Relaxed structures: Mo3P

In Mo3P, every Mo atom was replaced by W or Re. Each began in the structure of Mo3P, and the atoms and the lattice relaxed within its symmetry.

Re3P (I-42m), unstable to distortion according to a learned potential, relaxed in r2SCAN (VASP):
{"group": "I-42m", "cell": {"a": 9.531, "c": 4.918}, "sites": [["P", "8g", 0, 0.2918, 0.5], ["Re", "8f", 0, 0.348, 0], ["Re", "8i", 0.0999, 0.0999, 0.8137], ["Re", "8i", 0.2021, 0.2021, 0.301]]}
